GdNbO4 (C2/c)

The starting structure is Materials Project mp-19721.

VASP relaxed the atoms and the lattice in PBE+U, with PBE PAW potentials (O, Nb_pv, Gd), a 520 eV cutoff, Gaussian smearing of 0.05 eV, U = 6 eV on Gd f and 5×5×6 k-points along the computed cell's own vectors. The spins are collinear and spin–orbit coupling is left out, so no moment has an orbital part. An atom's moment is the part within a sphere round it, so the atoms' moments needn't add up to the cell's. In a test, a search of spin orders like the one below ended with antiparallel spins for three in four known antiferromagnets, and with parallel ones for seven in eight ferromagnets.

Computing times, on virtual CPUs of a shared Intel Xeon server
Method | k-points | Work | Runs | Total CPU time
PBE+U (VASP) | 5×5×6 | 1 cell of 12 atoms, relaxed | 5 | 10 h
A total includes any relaxation, mostly from another method's geometry, and further runs for band edges, spin states, other properties or references, whose cells and meshes can differ.

The PBE+U formation energy is against the pure elements, each relaxed by the same method. It includes the fitted corrections of Wang et al. (2021) that the Materials Project uses: −0.687 eV for each O. In a test on known compounds, such values lay typically 0.05 eV per atom from measured enthalpies, and over 0.18 in one case of ten. It doesn't show whether the crystal is stable against other compounds.

Property | Method and value
Net spin moment of the 12-atom cell | PBE+U gives 14.00 μB
Formation energy | PBE+U gives −3.529 eV/atom
Volume | PBE+U gives 13.19 Å³ per atom

In PBE+U the state given has parallel spins, and a gap at the computed k-points. Its spins started with sizes of 0.6 μB on Nb and 7 μB on Gd. The crystal was first relaxed from a start with parallel spins, and two other patterns of signs were then tried at that geometry. The first state is the one given. The nearest other had antiparallel spins that cancel, and lay within 1 meV per atom of Gd of it, above or below. So small a difference leaves the true order open. The relaxation kept the symmetry of the atoms and their starting spins. Any distortions of under 0.02 Å were then averaged out.

The crystal is monoclinic, C2/c (No. 15), with a = 7.264 Å, b = 11.282 Å, c = 5.200 Å, β = 132.0°. These and the sites are of the conventional cell, and the computed one has 12 atoms.

Element | Site | Position | Spin moment in PBE+U (μB)
O | 8f | 0.2518, 0.0331, 0.3050 | −0.01
O | 8f | 0.1582, 0.2906, 0.1597 | −0.01
Nb | 4e | 0, 0.3908, 1/4 | 0.00
Gd | 4e | 0, 0.1279, 3/4 | 6.84